Relaxed structures: MoB2

In MoB2, one Mo atom in 18 was replaced by Li or Na. All runs used one cell of 54 atoms, in which the atoms and the lattice relaxed.

MoB2 (P6/mmm), relaxed in HSEsol (doubtful: the k-mesh, or the interpolation on it, may be too coarse):
{"group": "P6/mmm", "cell": {"a": 3.0, "c": 3.267}, "sites": [["B", "2d", "1/3", "2/3", 0.5], ["Mo", "1a", 0, 0, 0]]}

Li substituting for Mo in MoB2 (P6/mmm), 1 in 18, relaxed in r2SCAN (doubtful: the k-mesh, or the interpolation on it, may be too coarse):
{"group": "R-3m", "cell": {"a": 9.077, "c": 19.709}, "sites": [["B", "18h", 0.1101, 0.2201, 0.0808], ["B", "18h", 0.1101, 0.2202, 0.9192], ["B", "18h", 0.1103, 0.5552, 0.4172], ["B", "18h", 0.1105, 0.5552, 0.2499], ["B", "18h", 0.111, 0.2219, 0.4172], ["B", "18h", 0.111, 0.222, 0.2491], ["Li", "3a", 0, 0, 0], ["Mo", "3b", 0, 0, 0.5], ["Mo", "6c", 0, 0, 0.1671], ["Mo", "6c", 0, 0, 0.3339], ["Mo", "18f", 0, 0.3363, 0], ["Mo", "18g", 0, 0.3314, 0.5]]}

Li substituting for Mo in MoB2 (P6/mmm), 1 in 18, relaxed in PBEsol (doubtful: the k-mesh, or the interpolation on it, may be too coarse):
{"group": "R-3m", "cell": {"a": 9.071, "c": 19.487}, "sites": [["B", "18h", 0.1101, 0.2202, 0.0808], ["B", "18h", 0.1102, 0.2204, 0.9193], ["B", "18h", 0.1106, 0.5553, 0.4172], ["B", "18h", 0.1106, 0.5553, 0.2499], ["B", "18h", 0.1109, 0.2219, 0.2491], ["B", "18h", 0.111, 0.2221, 0.4172], ["Li", "3a", 0, 0, 0], ["Mo", "3b", 0, 0, 0.5], ["Mo", "6c", 0, 0, 0.1663], ["Mo", "6c", 0, 0, 0.3337], ["Mo", "18f", 0, 0.3355, 0], ["Mo", "18g", 0, 0.332, 0.5]]}

Li substituting for Mo in MoB2 (P6/mmm), 1 in 18, relaxed in HSE06 (doubtful: the k-mesh, or the interpolation on it, may be too coarse):
{"group": "R-3m", "cell": {"a": 9.06, "c": 19.483}, "sites": [["B", "18h", 0.1099, 0.2199, 0.0806], ["B", "18h", 0.1101, 0.2203, 0.9195], ["B", "18h", 0.1104, 0.5552, 0.2498], ["B", "18h", 0.1107, 0.5553, 0.4172], ["B", "18h", 0.1108, 0.2217, 0.2491], ["B", "18h", 0.111, 0.5555, 0.0841], ["Li", "3a", 0, 0, 0], ["Mo", "3b", 0, 0, 0.5], ["Mo", "6c", 0, 0, 0.1672], ["Mo", "6c", 0, 0, 0.3352], ["Mo", "18f", 0, 0.3364, 0], ["Mo", "18g", 0, 0.3309, 0.5]]}

Li substituting for Mo in MoB2 (P6/mmm), 1 in 18, relaxed in HSEsol (doubtful: the k-mesh, or the interpolation on it, may be too coarse):
{"group": "R-3m", "cell": {"a": 9.043, "c": 19.302}, "sites": [["B", "18h", 0.1099, 0.2198, 0.0806], ["B", "18h", 0.1101, 0.2202, 0.9194], ["B", "18h", 0.1104, 0.5552, 0.2499], ["B", "18h", 0.1105, 0.5553, 0.4171], ["B", "18h", 0.1109, 0.2219, 0.2491], ["B", "18h", 0.1111, 0.5555, 0.0841], ["Li", "3a", 0, 0, 0], ["Mo", "3b", 0, 0, 0.5], ["Mo", "6c", 0, 0, 0.1676], ["Mo", "6c", 0, 0, 0.3348], ["Mo", "18f", 0, 0.3362, 0], ["Mo", "18g", 0, 0.331, 0.5]]}

Na substituting for Mo in MoB2 (P6/mmm), 1 in 18, relaxed in r2SCAN (doubtful: the k-mesh, or the interpolation on it, may be too coarse):
{"group": "R-3m", "cell": {"a": 9.082, "c": 19.837}, "sites": [["B", "18h", 0.111, 0.5555, 0.5838], ["B", "18h", 0.111, 0.2219, 0.4172], ["B", "18h", 0.111, 0.5555, 0.7493], ["B", "18h", 0.111, 0.222, 0.5833], ["B", "18h", 0.111, 0.5555, 0.4173], ["B", "18h", 0.111, 0.222, 0.2493], ["Mo", "3b", 0, 0, 0.5], ["Mo", "6c", 0, 0, 0.1675], ["Mo", "6c", 0, 0, 0.3343], ["Mo", "18f", 0, 0.3367, 0], ["Mo", "18g", 0, 0.3303, 0.5], ["Na", "3a", 0, 0, 0]]}

Na substituting for Mo in MoB2 (P6/mmm), 1 in 18, relaxed in PBEsol (doubtful: the k-mesh, or the interpolation on it, may be too coarse):
{"group": "R-3m", "cell": {"a": 9.079, "c": 19.597}, "sites": [["B", "18h", 0.1109, 0.5554, 0.5839], ["B", "18h", 0.1109, 0.5554, 0.7493], ["B", "18h", 0.1109, 0.2218, 0.5834], ["B", "18h", 0.111, 0.2219, 0.4171], ["B", "18h", 0.1111, 0.2221, 0.2493], ["B", "18h", 0.1111, 0.2222, 0.7506], ["Mo", "3b", 0, 0, 0.5], ["Mo", "6c", 0, 0, 0.167], ["Mo", "6c", 0, 0, 0.3336], ["Mo", "18f", 0, 0.336, 0], ["Mo", "18g", 0, 0.331, 0.5], ["Na", "3a", 0, 0, 0]]}

Na substituting for Mo in MoB2 (P6/mmm), 1 in 18, relaxed in HSE06 (doubtful: the k-mesh, or the interpolation on it, may be too coarse):
{"group": "R-3m", "cell": {"a": 9.065, "c": 19.612}, "sites": [["B", "18h", 0.1108, 0.5554, 0.5841], ["B", "18h", 0.1109, 0.2217, 0.2493], ["B", "18h", 0.111, 0.2219, 0.7505], ["B", "18h", 0.111, 0.5555, 0.0841], ["B", "18h", 0.1111, 0.2221, 0.5833], ["B", "18h", 0.1111, 0.5556, 0.7491], ["Mo", "3b", 0, 0, 0.5], ["Mo", "6c", 0, 0, 0.1675], ["Mo", "6c", 0, 0, 0.3357], ["Mo", "18f", 0, 0.3368, 0], ["Mo", "18g", 0, 0.3298, 0.5], ["Na", "3a", 0, 0, 0]]}
